Computed properties of V5Co8 (R-3m)

The starting structure is a calculated one from the Open Quantum Materials Database.

We optimised the atoms and lattice with plane-wave PBEsol, keeping the symmetry. For comparison we relaxed it with the machine-learned potential PET-OMat-S.

Computing times, on virtual CPUs of a shared AMD EPYC server
Method | k-points | One run
PBEsol | 8×8×8 | 90 s on 2 CPUs
r2SCAN | 8×8×8 | 55 s on 4 CPUs
PET-OMat-S | n/a | under 1 s on 1 CPU
PBEsol+DMFT (w2dynamics) | 8×8×8 | not given
One run is the wall time to compute the 13-atom cell from scratch, at fixed geometry with those k-points, plus any analysis of its bands, orbitals and charges, which differs between methods. DMFT's k-points and times are for primitive cells, which can have fewer atoms, and one run covers its bands and all the iterations of its loop.

The density of states is a broadened average over interpolated bands, and can be 20% or more from the value at the Fermi level itself. The spins were started parallel, and another order may lie lower.

The crystal is trigonal (R-3m). Its primitive cell in extended XYZ format, in Å:
13
Lattice="2.2924 3.9706 0 -2.2924 3.9706 0 0 -2.6471 7.999" pbc="T T T"
V 0 0 0
V 0 0 3.967
V 0 5.294 4.032
V 0 2.647 2.788
V 0 2.647 5.211
Co 0 2.647 0.362
Co 0 2.647 7.637
Co 1.117 4.649 1.862
Co -1.117 0.645 6.137
Co 0 6.584 1.862
Co 0 -1.29 6.137
Co -1.117 4.649 1.862
Co 1.117 0.645 6.137

At 0 K, PBEsol finds no imaginary vibration at the zone centre.

Formation energy (eV/atom): PBEsol gives −0.126, PET-OMat-S gives −0.089
Spin moment per atom (μB): PBEsol gives 0.16
Volume per atom (Å³): PBEsol gives 11.20, PET-OMat-S gives 11.63
Bulk modulus (GPa): PBEsol gives 245, PET-OMat-S gives 195
Density of states within 0.4 eV of E_F (states/eV per atom): PBEsol gives 1.17
Shear modulus (GPa): PBEsol gives 123, PET-OMat-S gives 96
Debye temperature from elasticity (K): PBEsol gives 572, PET-OMat-S gives 510
Highest phonon at Γ (cm⁻¹): PBEsol gives 437, PET-OMat-S gives 414

It has no band gap in PBEsol, and the states at the Fermi level are mainly Co d and V d. Dynamical mean-field theory (PBEsol+DMFT in w2dynamics; U = 7.3 eV and J = 0.88 eV on Co d; U = 4.9 eV and J = 0.64 eV on V d) describes the paramagnet at 600 K. Such results depend on U and J. The paramagnet is a Fermi liquid. It has a mass enhancement of 1.6 and no large unscreened d moment.